Relaxed structures: Mg3SeTe2

The amount of Cl in Mg3SeTe2 was varied, by putting it in place of one Se atom in cells of 48 and 24 atoms. In each cell the atoms and the lattice relaxed.

Cl substituting for Se in Mg3SeTe2 (C2/m), 12.5% Cl, relaxed in r2SCAN (VASP):
48
Lattice="-8.3013 -2.0532 -6.6982 -2.3706 8.2258 6.6928 2.3654 8.2256 -6.6943" pbc="T T T"
Mg -4.776 5.97 -11.816
Te -7.071 6.197 -10.052
Te -7.119 2.066 -10.033
Mg -2.321 6.109 -8.512
Mg -5.845 4.11 -8.371
Mg -6.105 8.229 -8.202
Te -4.688 6.201 -6.718
Te -1.235 8.225 -6.734
Te -4.682 10.257 -6.71
Te -8.245 0.004 -6.644
Te -4.703 2.049 -6.618
Mg -7.145 2.263 -5.122
Mg -7.051 6.194 -4.983
Mg -0.097 6.164 -5.008
Mg -7.055 10.267 -4.982
Mg -0.064 10.282 -5.039
Mg -3.553 4.129 -4.839
Mg -3.55 8.217 -4.844
Mg -3.554 12.343 -4.848
Te -9.434 2.035 -3.354
Se -5.893 4.092 -3.369
Se -5.906 8.23 -3.371
Se -2.41 10.287 -3.353
Se -5.902 12.362 -3.374
Cl -5.591 -0.005 -3.305
Se -2.4 2.052 -3.312
Te -9.484 6.165 -3.338
Se -2.411 6.18 -3.348
Se -2.403 14.386 -3.339
Mg -4.756 6.176 -1.866
Mg -4.767 10.282 -1.864
Mg -4.696 2.119 -1.809
Mg -1.284 8.258 -1.777
Mg -1.288 12.302 -1.766
Mg -8.218 4.116 -1.673
Mg -1.23 4.105 -1.698
Mg -8.214 8.233 -1.677
Te -0.04 6.248 -0.052
Te -3.596 4.133 -0.022
Te -3.621 8.229 -0.045
Te -0.108 10.282 0.05
Te -3.629 12.32 -0.02
Te -0.046 14.316 -0.049
Te -7.07 6.178 0.061
Mg -2.447 6.185 1.689
Mg -2.513 10.275 1.733
Mg -5.838 8.22 1.832
Mg -3.598 8.239 5.002

Cl substituting for Se in Mg3SeTe2 (C2/m), 12.5% Cl, relaxed in PBEsol (VASP):
48
Lattice="-8.2509 -2.0405 -6.6545 -2.3629 8.1793 6.6561 2.3558 8.1784 -6.6575" pbc="T T T"
Mg -4.724 5.965 -11.726
Te -7.075 2.053 -9.975
Te -7.027 6.161 -9.991
Mg -2.315 6.076 -8.474
Mg -5.811 4.079 -8.314
Mg -6.045 8.183 -8.162
Te -4.647 6.162 -6.673
Te -1.242 8.178 -6.707
Te -4.644 10.202 -6.662
Te -8.198 0.006 -6.602
Te -4.658 2.036 -6.573
Mg -7.086 2.224 -5.068
Mg -0.095 6.132 -4.984
Mg -7.006 6.153 -4.952
Mg -7.012 10.214 -4.951
Mg -0.074 10.223 -5.012
Mg -3.524 4.108 -4.802
Mg -3.524 8.169 -4.805
Mg -3.528 12.272 -4.812
Se -5.879 8.183 -3.353
Se -5.878 12.29 -3.353
Cl -5.618 -0.005 -3.305
Te -9.385 2.027 -3.328
Se -2.387 2.038 -3.284
Se -5.871 4.071 -3.348
Te -9.43 6.133 -3.314
Se -2.38 6.141 -3.32
Se -2.386 10.229 -3.334
Se -2.384 14.313 -3.312
Mg -4.732 6.141 -1.86
Mg -4.741 10.224 -1.857
Mg -4.685 2.104 -1.808
Mg -1.266 8.214 -1.763
Mg -1.276 12.231 -1.751
Mg -8.175 4.099 -1.651
Mg -1.225 4.084 -1.686
Mg -8.163 8.189 -1.666
Te -3.602 8.182 -0.052
Te -3.587 4.113 -0.024
Te -0.037 6.208 -0.048
Te -3.614 12.248 -0.022
Te -0.047 14.24 -0.044
Te -7.019 6.148 0.068
Te -0.108 10.223 0.054
Mg -2.435 6.15 1.679
Mg -2.508 10.214 1.723
Mg -5.806 8.175 1.831
Mg -3.584 8.19 4.977

Cl substituting for Se in Mg3SeTe2 (C2/m), 25% Cl, relaxed in r2SCAN (VASP):
24
Lattice="0.0084 8.2549 0.0063 2.3869 -4.1302 -6.7224 -10.6725 2.0529 0.0319" pbc="T T T"
Te -4.696 -2.074 -6.668
Te -4.651 2.084 -6.688
Te -8.233 -0.03 -6.639
Mg -7.076 2.154 -5.054
Mg -7.131 5.978 -5.107
Mg -0.031 -2.088 -5.025
Mg -0.138 2.075 -4.968
Mg -3.476 -0.02 -4.883
Mg -3.523 4.156 -4.852
Cl -5.646 0.144 -3.364
Se -5.879 4.141 -3.366
Te -9.434 2.036 -3.317
Se -2.389 2.067 -3.334
Te -9.425 6.194 -3.318
Se -2.408 6.203 -3.336
Mg -4.723 2.111 -1.807
Mg -1.244 4.04 -1.752
Mg -4.644 6.096 -1.77
Mg -1.255 0.041 -1.741
Mg -8.208 4.125 -1.647
Mg -8.443 8.252 -1.488
Te -3.586 4.094 0.006
Te -0.153 6.146 -0.023
Te -3.609 8.263 -0.039

Cl substituting for Se in Mg3SeTe2 (C2/m), 25% Cl, relaxed in PBEsol (VASP):
24
Lattice="0.0046 8.2139 0.0099 2.3789 -4.1137 -6.6889 -10.6018 2.0475 0.0424" pbc="T T T"
Te -4.642 -2.07 -6.627
Te -8.172 -0.02 -6.592
Te -4.605 2.062 -6.633
Mg -0.042 -2.074 -5.003
Mg -7.02 2.154 -5.018
Mg -7.06 5.982 -5.049
Mg -0.133 2.063 -4.941
Mg -3.444 -0.028 -4.848
Mg -3.486 4.127 -4.811
Cl -5.646 0.062 -3.34
Te -9.366 2.028 -3.293
Se -2.378 2.045 -3.307
Se -5.847 4.112 -3.342
Te -9.367 6.168 -3.289
Se -2.37 6.167 -3.31
Mg -4.695 2.106 -1.79
Mg -4.635 6.095 -1.784
Mg -1.235 0.045 -1.728
Mg -1.235 4.033 -1.737
Mg -8.154 4.106 -1.629
Mg -8.369 8.21 -1.473
Te -3.569 4.091 0.001
Te -0.159 6.131 -0.015
Te -3.594 8.224 -0.041
